Crystal record: CoFeTiO5 (Cm)

CoFeTiO5 was modelled from MnFeTiO5 (Amm2; itself made from Fe2TiO5 by substitution) by replacing Mn by Co.

Structure relaxed by PBEsol in a DFT program. Also run on that structure: r2SCAN. Relaxed separately: the machine-learned potential PET-OMat-S.

Computing times, on virtual CPUs of a shared Intel Xeon (Granite Rapids) server
Method | k-points | One run
PBEsol | 3×10×10 | 86 s on 16 CPUs
r2SCAN | 3×10×10 | 8.1 min on 4 CPUs
HSE06 | 2×5×5 | 12 min on 4 CPUs
PET-OMat-S | n/a | under 1 s on 1 CPU
One run is the wall time to compute the 16-atom cell from scratch, at fixed geometry with those k-points, plus any analysis of its bands, orbitals and charges, which differs between methods.

To within 0.02 Å, the relaxed crystal has the higher symmetry Amm2. In a test of crystals so near a higher symmetry, about one in twenty had stopped over 1 meV per atom short of its minimum. Bulk CoFeTiO5 was computed with one antiparallel order, which can lower its symmetry. At its relaxed geometry under PBEsol, the parallel order ends within 15 meV per magnetic atom, so the true order is left open.

The crystal is monoclinic, Cm (No. 8), with a = 9.293 Å, b = 3.690 Å, c = 9.340 Å, β = 90.0°. Its sites are O 2a (0.684, 0, 0.694), 2a (0.316, 0, 0.812), 2a (0.316, 0, 0.188), 2a (0.684, 0, 0.306), 2a (0.953, 0, 0.631), 2a (0.047, 0, 0.869), 2a (0.231, 0, 0.500), 2a (0.767, 0, 0.000), 2a (0.047, 0, 0.131), 2a (0.953, 0, 0.369); Ti 2a (0.807, 0, 1/2), 2a (0.197, 0, 0.000); Co 2a (0.859, 0, 0.806), 2a (0.859, 0, 0.194); Fe 2a (0.141, 0, 0.696), 2a (0.141, 0, 0.304).

Band gap (eV): PBEsol gives 0.00, r2SCAN gives 0.31
Formation energy (eV/atom): PBEsol gives −1.829
Volume per atom (Å³): PBEsol gives 10.01, PET-OMat-S gives 11.09
Bulk modulus (GPa): PET-OMat-S gives 164

It has no band gap in PBEsol, and the states at the Fermi level are mainly Fe d.

At 0 K, PET-OMat-S finds no imaginary vibration in a supercell of 64 atoms.